RbFe2F7 (Cmmm)

The starting structure is that of KSc2F7 (Cmmm), with Sc replaced by Fe, and K replaced by Rb.

VASP relaxed the atoms and the lattice in PBE+U, with PBE PAW potentials (F, Fe_pv, Rb_sv), a 520 eV cutoff, Gaussian smearing of 0.05 eV, U = 5.3 eV on Fe d and 4×4×3 k-points along the computed cell's own vectors. r2SCAN was run once at that geometry, with no U, from the same starting spins. The spins are collinear and spin–orbit coupling is left out, so no moment has an orbital part. An atom's moment is the part within a sphere round it, so the atoms' moments needn't add up to the cell's. In a test, such moments on V to Ni lay typically 0.2 to 0.4 μB from measured ordered moments. In a test, a search of spin orders like the one below ended with antiparallel spins for three in four known antiferromagnets, and with parallel ones for seven in eight ferromagnets.

Computing times, on virtual CPUs of a shared server
Method | k-points | Work | Runs | Total CPU time
PBE+U (VASP) | 4×4×3 | 1 cell of 20 atoms, relaxed | 8 | 3.9 h
r2SCAN (VASP) | 4×4×3 | 1 cell of 20 atoms, fixed geometry | 1 | 74 min
A total includes any relaxation, mostly from another method's geometry, and further runs for band edges, spin states, other properties or references, whose cells and meshes can differ.

The PBE+U formation energy is against the pure elements, each relaxed by the same method but with no U on Fe. It includes the fitted corrections of Wang et al. (2021) that the Materials Project uses: −0.462 eV for each F and −2.256 eV for each Fe. In a test on known compounds, such values lay typically 0.05 eV per atom from measured enthalpies, and over 0.18 in one case of ten. It doesn't show whether the crystal is stable against other compounds.

The crystal is orthorhombic (Cmmm). Its 20-atom cell in fractional coordinates:
a, b, c = 6.289, 6.289, 7.915 Å; α, β, γ = 90°, 90°, 119.38°
F 0.3053 0.6947 0
F 0.6947 0.3053 0
F 0.3414 0.0425 0.25
F 0.6586 0.9575 0.25
F 0.0425 0.3414 0.25
F 0.9575 0.6586 0.25
F 0.5 0.5 0.25
F 0.3053 0.6947 0.5
F 0.6947 0.3053 0.5
F 0.3414 0.0425 0.75
F 0.6586 0.9575 0.75
F 0.0425 0.3414 0.75
F 0.9575 0.6586 0.75
F 0.5 0.5 0.75
Fe 0.3116 0.6884 0.25
Fe 0.6884 0.3116 0.25
Fe 0.3116 0.6884 0.75
Fe 0.6884 0.3116 0.75
Rb 0 0 0
Rb 0 0 0.5

Spin moments in μB, in the same order of atoms:
PBE+U: 0.00 0.00 −0.02 0.02 0.02 −0.02 0.00 0.00 0.00 0.02 −0.02 −0.02 0.02 0.00 4.41 −4.41 −4.41 4.41 0.00 0.00
r2SCAN: 0.00 0.00 −0.03 0.03 0.03 −0.03 0.00 0.00 0.00 0.03 −0.03 −0.03 0.03 0.00 4.25 −4.25 −4.25 4.25 0.00 0.00

Property | Method and value
Net spin moment of the 20-atom cell | PBE+U gives 0.00 μB, r2SCAN gives 0.00 μB
Formation energy | PBE+U gives −2.723 eV/atom
Volume | PBE+U gives 13.64 Å³ per atom

In PBE+U the state given has antiparallel spins that cancel, and a gap at the computed k-points. Its spins started with sizes of 5 μB on Fe. The cell was doubled to hold this order. The crystal was first relaxed from a start with parallel spins, and two other patterns of signs were then tried at that geometry. The lower lay 83 meV per atom of Fe below the first state, so it was relaxed in its turn and is the one given. The first had parallel spins, with a net moment of 20.00 μB for this cell. An order that wasn't tried may lie lower. The relaxation kept the symmetry of the atoms and their starting spins. Any distortions of under 0.02 Å were then averaged out.